Relaxed structures: YHfNi2Al4

Films of YHfNi2Al4 with (010) faces were cut to different thicknesses. Each has the bulk's composition, and bare surfaces. Indices refer to the conventional cell of the ordered crystal (Amm2). The in-plane lattice was held at the bulk's, and all atoms relaxed.

YHfNi2Al4 (Amm2), relaxed in PBEsol:
{"group": "Amm2", "cell": {"a": 6.607, "b": 4.049, "c": 9.641}, "sites": [["Al", "4c", 0.2054, 0, 0.7105], ["Al", "4c", 0.3061, 0, 0.4187], ["Hf", "2b", 0.5, 0, 0.1329], ["Ni", "2a", 0, 0, 0.2786], ["Ni", "2b", 0.5, 0, 0.8589], ["Y", "2a", 0, 0, 0.9988]]}

YHfNi2Al4 (Amm2), relaxed in r2SCAN+rVV10:
{"group": "Amm2", "cell": {"a": 6.616, "b": 4.054, "c": 9.681}, "sites": [["Al", "4c", 0.2052, 0, 0.712], ["Al", "4c", 0.3068, 0, 0.4171], ["Hf", "2b", 0.5, 0, 0.1325], ["Ni", "2a", 0, 0, 0.2786], ["Ni", "2b", 0.5, 0, 0.8591], ["Y", "2a", 0, 0, 0.9993]]}

The (010) surface of YHfNi2Al4 (Amm2), 4.1 Å film, relaxed in r2SCAN:
16
Lattice="9.7095 0 0 0 6.6326 0 0 0 15.0256" pbc="T T F"
Al 2.049 1.315 6.334
Al 2.049 5.317 6.334
Y 4.899 0 6.424
Al 8.857 1.995 6.536
Ni 3.509 3.316 6.475
Al 8.857 4.638 6.536
Ni 7.569 0 6.684
Hf 6.174 3.316 6.971
Hf 1.32 3.316 8.054
Ni 2.715 0 8.342
Al 4.002 1.995 8.49
Al 4.002 4.638 8.49
Y 0.044 0 8.601
Ni 8.364 3.316 8.55
Al 6.903 1.315 8.691
Al 6.903 5.317 8.691

The (010) surface of YHfNi2Al4 (Amm2), 4.1 Å film, relaxed in PBEsol:
16
Lattice="9.6405 0 0 0 6.6076 0 0 0 15.0256" pbc="T T F"
Al 2.022 1.316 6.297
Al 2.022 5.292 6.297
Y 4.851 0 6.471
Al 8.806 1.981 6.497
Ni 3.486 3.304 6.511
Al 8.806 4.626 6.497
Ni 7.509 0 6.716
Hf 6.147 3.304 6.998
Hf 1.327 3.304 8.027
Ni 2.688 0 8.309
Al 3.986 1.981 8.529
Ni 8.307 3.304 8.515
Al 3.986 4.626 8.529
Y 0.031 0 8.555
Al 6.842 1.316 8.729
Al 6.842 5.292 8.729

The (010) surface of YHfNi2Al4 (Amm2), 4.1 Å film, relaxed in r2SCAN+rVV10:
16
Lattice="9.6815 0 0 0 6.6161 0 0 0 15.0256" pbc="T T F"
Al 2.041 1.315 6.325
Al 2.041 5.302 6.325
Y 4.885 0 6.417
Al 8.832 1.987 6.529
Ni 3.507 3.308 6.477
Al 8.832 4.629 6.529
Ni 7.54 0 6.69
Hf 6.16 3.308 6.968
Hf 1.319 3.308 8.057
Ni 2.699 0 8.335
Al 3.991 1.987 8.496
Ni 8.347 3.308 8.549
Al 3.991 4.629 8.496
Y 0.044 0 8.609
Al 6.881 1.315 8.701
Al 6.881 5.302 8.701

The (010) surface of YHfNi2Al4 (Amm2), 6.1 Å film, relaxed in r2SCAN:
24
Lattice="9.7095 0 0 0 6.6326 0 0 0 17.0512" pbc="T T F"
Y 4.837 0 6.294
Al 2.061 1.402 6.547
Al 8.853 1.995 6.453
Al 8.853 4.638 6.453
Al 2.061 5.231 6.547
Ni 7.527 0 6.586
Ni 3.552 3.316 6.584
Hf 6.18 3.316 6.803
Y 0.016 0 8.526
Ni 2.773 0 8.526
Al 6.915 1.279 8.526
Al 4.102 1.996 8.526
Hf 1.223 3.316 8.526
Ni 8.286 3.316 8.526
Al 4.102 4.636 8.526
Al 6.915 5.354 8.526
Hf 6.18 3.316 10.248
Ni 7.527 0 10.465
Al 2.061 1.402 10.504
Ni 3.552 3.316 10.467
Al 2.061 5.231 10.504
Al 8.853 1.995 10.599
Al 8.853 4.638 10.599
Y 4.837 0 10.757

The (010) surface of YHfNi2Al4 (Amm2), 6.1 Å film, relaxed in PBEsol:
24
Lattice="9.6405 0 0 0 6.6076 0 0 0 17.0512" pbc="T T F"
Y 4.8 0 6.317
Al 8.81 1.982 6.447
Al 8.81 4.626 6.447
Al 2.026 1.394 6.536
Al 2.026 5.214 6.536
Ni 7.468 0 6.589
Ni 3.519 3.304 6.598
Hf 6.143 3.304 6.806
Y 0.003 0 8.526
Ni 2.748 0 8.526
Al 6.851 1.276 8.526
Al 4.091 1.982 8.526
Hf 1.237 3.304 8.526
Ni 8.233 3.304 8.526
Al 4.091 4.625 8.526
Al 6.851 5.332 8.526
Hf 6.143 3.304 10.245
Ni 7.468 0 10.463
Al 2.026 1.394 10.515
Ni 3.519 3.304 10.453
Al 2.026 5.214 10.515
Al 8.81 1.982 10.604
Al 8.81 4.626 10.604
Y 4.8 0 10.735

The (010) surface of YHfNi2Al4 (Amm2), 6.1 Å film, relaxed in r2SCAN+rVV10:
24
Lattice="9.6815 0 0 0 6.6161 0 0 0 17.0512" pbc="T T F"
Y 4.823 0 6.291
Al 8.832 1.989 6.449
Al 8.832 4.627 6.449
Al 2.052 1.398 6.54
Al 2.052 5.219 6.54
Ni 7.501 0 6.587
Ni 3.543 3.308 6.585
Hf 6.165 3.308 6.799
Y 0.012 0 8.526
Ni 2.759 0 8.526
Al 6.891 1.278 8.526
Al 4.091 1.989 8.526
Hf 1.226 3.308 8.526
Ni 8.266 3.308 8.526
Al 4.091 4.628 8.526
Al 6.891 5.339 8.526
Hf 6.165 3.308 10.252
Ni 7.501 0 10.464
Al 2.052 1.398 10.511
Ni 3.543 3.308 10.466
Al 2.052 5.219 10.511
Al 8.832 1.989 10.602
Al 8.832 4.627 10.602
Y 4.823 0 10.761

The (010) surface of YHfNi2Al4 (Amm2), 8.1 Å film, relaxed in r2SCAN:
32
Lattice="9.7095 0 0 0 6.6326 0 0 0 19.0768" pbc="T T F"
Y 4.882 0 6.298
Al 8.806 2.027 6.438
Al 8.806 4.605 6.438
Al 2.098 1.398 6.496
Ni 3.598 3.316 6.535
Al 2.098 5.235 6.496
Ni 7.518 0 6.656
Hf 6.198 3.316 6.778
Y 9.694 0 8.436
Ni 2.721 0 8.519
Al 4.076 1.999 8.478
Hf 1.228 3.316 8.465
Al 4.076 4.633 8.478
Al 6.905 1.333 8.625
Ni 8.316 3.316 8.604
Al 6.905 5.3 8.625
Al 2.05 1.333 10.452
Ni 3.462 3.316 10.473
Al 2.05 5.3 10.452
Y 4.839 0 10.64
Ni 7.575 0 10.558
Al 8.931 1.999 10.599
Hf 6.083 3.316 10.612
Al 8.931 4.633 10.599
Hf 1.343 3.316 12.299
Ni 2.663 0 12.421
Ni 8.453 3.316 12.542
Al 6.953 1.398 12.58
Al 3.951 2.027 12.639
Al 3.951 4.605 12.639
Al 6.953 5.235 12.58
Y 0.027 0 12.779

The (010) surface of YHfNi2Al4 (Amm2), 8.1 Å film, relaxed in PBEsol:
32
Lattice="9.6405 0 0 0 6.6076 0 0 0 19.0768" pbc="T T F"
Y 4.853 0 6.327
Al 8.762 2.015 6.424
Al 8.762 4.593 6.424
Al 2.067 1.388 6.487
Al 2.067 5.219 6.487
Ni 3.565 3.304 6.557
Ni 7.457 0 6.671
Hf 6.162 3.304 6.784
Y 9.612 0 8.427
Hf 1.229 3.304 8.445
Ni 2.7 0 8.511
Al 4.068 1.986 8.494
Al 4.068 4.621 8.494
Al 6.836 1.331 8.64
Ni 8.255 3.304 8.595
Al 6.836 5.276 8.64
Al 2.016 1.331 10.437
Al 2.016 5.276 10.437
Ni 3.435 3.304 10.481
Ni 7.52 0 10.566
Al 8.888 1.986 10.583
Hf 6.049 3.304 10.632
Al 8.888 4.621 10.583
Y 4.792 0 10.65
Hf 1.342 3.304 12.293
Ni 2.637 0 12.406
Ni 8.385 3.304 12.52
Al 6.888 1.388 12.59
Al 6.888 5.219 12.59
Y 0.032 0 12.75
Al 3.942 2.015 12.652
Al 3.942 4.593 12.652

The (010) surface of YHfNi2Al4 (Amm2), 8.1 Å film, relaxed in r2SCAN+rVV10:
32
Lattice="9.6815 0 0 0 6.6161 0 0 0 19.0768" pbc="T T F"
Y 4.867 0 6.296
Al 8.787 2.02 6.434
Al 8.787 4.596 6.434
Al 2.086 1.396 6.494
Ni 3.59 3.308 6.538
Al 2.086 5.22 6.494
Ni 7.491 0 6.66
Hf 6.184 3.308 6.776
Y 9.662 0 8.438
Ni 2.709 0 8.516
Al 4.068 1.993 8.48
Hf 1.228 3.308 8.47
Al 4.068 4.623 8.48
Al 6.881 1.33 8.627
Ni 8.294 3.308 8.602
Al 6.881 5.287 8.627
Al 2.041 1.33 10.45
Al 2.041 5.287 10.45
Ni 3.453 3.308 10.474
Y 4.821 0 10.639
Ni 7.55 0 10.56
Al 8.909 1.993 10.597
Hf 6.069 3.308 10.607
Al 8.909 4.623 10.597
Hf 1.343 3.308 12.3
Ni 2.651 0 12.417
Ni 8.431 3.308 12.539
Al 6.927 1.396 12.583
Al 3.946 2.02 12.643
Al 3.946 4.596 12.643
Al 6.927 5.22 12.583
Y 0.026 0 12.781

The (010) surface of YHfNi2Al4 (Amm2), 10.1 Å film, relaxed in r2SCAN:
40
Lattice="9.7095 0 0 0 6.6326 0 0 0 21.1024" pbc="T T F"
Y 4.863 0 6.309
Al 8.814 2.024 6.435
Al 8.814 4.609 6.435
Al 2.093 1.404 6.516
Ni 3.583 3.316 6.549
Al 2.093 5.229 6.516
Ni 7.521 0 6.629
Hf 6.181 3.316 6.76
Y 0.005 0 8.446
Ni 2.729 0 8.549
Al 4.062 2.016 8.492
Hf 1.247 3.316 8.499
Al 4.062 4.616 8.492
Al 6.919 1.325 8.585
Ni 8.31 3.316 8.571
Al 6.919 5.308 8.585
Y 4.812 0 10.551
Ni 7.556 0 10.551
Al 2.046 1.364 10.551
Al 8.942 2.021 10.551
Ni 3.496 3.316 10.551
Hf 6.126 3.316 10.551
Al 8.942 4.612 10.551
Al 2.046 5.268 10.551
Al 6.919 1.325 12.517
Ni 8.31 3.316 12.531
Al 6.919 5.308 12.517
Ni 2.729 0 12.553
Al 4.062 2.016 12.61
Hf 1.247 3.316 12.603
Al 4.062 4.616 12.61
Y 0.005 0 12.657
Hf 6.181 3.316 14.343
Ni 7.521 0 14.473
Al 2.093 1.404 14.586
Ni 3.583 3.316 14.554
Al 2.093 5.229 14.586
Al 8.814 2.024 14.667
Al 8.814 4.609 14.667
Y 4.863 0 14.794

The (010) surface of YHfNi2Al4 (Amm2), 10.1 Å film, relaxed in PBEsol:
40
Lattice="9.6405 0 0 0 6.6076 0 0 0 21.1024" pbc="T T F"
Y 4.826 0 6.333
Al 8.77 2.009 6.434
Al 8.77 4.599 6.434
Al 2.059 1.395 6.516
Al 2.059 5.213 6.516
Ni 7.458 0 6.641
Ni 3.55 3.304 6.566
Hf 6.146 3.304 6.763
Y 9.635 0 8.448
Al 4.055 2.004 8.503
Hf 1.251 3.304 8.498
Al 4.055 4.603 8.503
Ni 2.708 0 8.553
Al 6.853 1.323 8.594
Ni 8.254 3.304 8.572
Al 6.853 5.285 8.594
Y 4.769 0 10.551
Ni 7.505 0 10.551
Al 2.013 1.359 10.551
Al 8.896 2.007 10.551
Ni 3.464 3.304 10.551
Hf 6.088 3.304 10.551
Al 8.896 4.6 10.551
Al 2.013 5.248 10.551
Ni 2.708 0 12.55
Al 6.853 1.323 12.508
Ni 8.254 3.304 12.53
Al 6.853 5.285 12.508
Al 4.055 2.004 12.6
Hf 1.251 3.304 12.604
Al 4.055 4.603 12.6
Y 9.635 0 12.654
Hf 6.146 3.304 14.339
Ni 7.458 0 14.461
Ni 3.55 3.304 14.537
Al 2.059 1.395 14.586
Al 2.059 5.213 14.586
Al 8.77 2.009 14.669
Al 8.77 4.599 14.669
Y 4.826 0 14.77

The (010) surface of YHfNi2Al4 (Amm2), 10.1 Å film, relaxed in r2SCAN+rVV10:
40
Lattice="9.6815 0 0 0 6.6161 0 0 0 21.1024" pbc="T T F"
Y 4.848 0 6.307
Al 8.794 2.016 6.434
Al 8.794 4.6 6.434
Al 2.082 1.401 6.515
Al 2.082 5.215 6.515
Ni 7.495 0 6.634
Ni 3.576 3.308 6.552
Hf 6.168 3.308 6.758
Y 0.002 0 8.449
Ni 2.717 0 8.55
Al 4.054 2.009 8.494
Hf 1.248 3.308 8.504
Al 4.054 4.607 8.494
Al 6.895 1.322 8.588
Ni 8.289 3.308 8.572
Al 6.895 5.294 8.588
Y 4.796 0 10.551
Ni 7.532 0 10.551
Al 2.037 1.36 10.551
Al 8.919 2.015 10.551
Ni 3.485 3.308 10.551
Hf 6.11 3.308 10.551
Al 8.919 4.601 10.551
Al 2.037 5.256 10.551
Al 6.895 1.322 12.514
Ni 8.289 3.308 12.53
Al 6.895 5.294 12.514
Ni 2.717 0 12.552
Al 4.054 2.009 12.609
Hf 1.248 3.308 12.598
Al 4.054 4.607 12.609
Y 0.002 0 12.653
Hf 6.168 3.308 14.344
Ni 7.495 0 14.469
Al 2.082 1.401 14.587
Ni 3.576 3.308 14.55
Al 2.082 5.215 14.587
Al 8.794 2.016 14.669
Al 8.794 4.6 14.669
Y 4.848 0 14.796
